Relaxed structures: Te

Films of Te with (0001) faces were cut to different thicknesses. Each has the bulk's composition, and bare surfaces. The in-plane lattice was held at the bulk's, and all atoms relaxed.

Te (P3121), relaxed in WC (GPAW):
{"group": "P3_121", "cell": {"a": 4.299, "c": 5.954}, "sites": [["Te", "3a", 0, 0.2858, "2/3"]]}

The (0001) surface of Te (P3121), 6.0 Å film, relaxed in PBE (VASP):
3
Lattice="4.5133 0 0 -2.2566 3.9086 0 0 0 16.9833" pbc="T T F"
Te -0.752 1.303 6.811
Te 1.504 2.606 8.492
Te 1.504 0 10.172

The (0001) surface of Te (P3121), 6.0 Å film, relaxed in WC (GPAW):
3
Lattice="4.2992 0 0 -2.1496 3.7232 0 0 0 16.9833" pbc="T T F"
Te -0.717 1.241 6.76
Te 1.433 2.482 8.492
Te 1.433 0 10.223

The (0001) surface of Te (P3121), 8.0 Å film, relaxed in PBE (VASP):
4
Lattice="4.5133 0 0 -2.2566 3.9086 0 0 0 18.9749" pbc="T T F"
Te 3.375 0.903 6.91
Te 1.462 2.634 8.571
Te 1.501 0.05 10.403
Te -0.212 1.438 12.065

The (0001) surface of Te (P3121), 8.0 Å film, relaxed in WC (GPAW):
4
Lattice="4.2992 0 0 -2.1496 3.7232 0 0 0 18.9749" pbc="T T F"
Te 3.151 0.897 6.852
Te 1.386 2.432 8.577
Te 1.501 0.016 10.398
Te -0.203 1.442 12.123

The (0001) surface of Te (P3121), 10.0 Å film, relaxed in PBE (VASP):
5
Lattice="4.5133 0 0 -2.2566 3.9086 0 0 0 20.9666" pbc="T T F"
Te 3.804 1.14 6.903
Te 1.548 2.875 8.545
Te 1.548 0 10.483
Te 3.804 1.034 12.422
Te 1.548 2.769 14.064

The (0001) surface of Te (P3121), 10.0 Å film, relaxed in WC (GPAW):
5
Lattice="4.2992 0 0 -2.1496 3.7232 0 0 0 20.9666" pbc="T T F"
Te 3.624 1.044 6.836
Te 1.474 2.65 8.539
Te 1.474 0 10.483
Te 3.624 1.073 12.428
Te 1.474 2.679 14.13

The (0001) surface of Te (P3121), 11.9 Å film, relaxed in PBE (VASP):
6
Lattice="4.5133 0 0 -2.2566 3.9086 0 0 0 22.9582" pbc="T T F"
Te -0.753 1.303 6.773
Te 1.504 2.606 8.469
Te 1.504 0 10.173
Te -0.752 1.303 12.785
Te 1.505 2.605 14.49
Te 1.505 0 16.186

The (0001) surface of Te (P3121), 11.9 Å film, relaxed in WC (GPAW):
6
Lattice="4.2992 0 0 -2.1496 3.7232 0 0 0 22.9582" pbc="T T F"
Te -0.717 1.241 6.708
Te 1.433 2.482 8.465
Te 1.433 0 10.235
Te -0.716 1.241 12.723
Te 1.433 2.482 14.493
Te 1.433 0 16.251
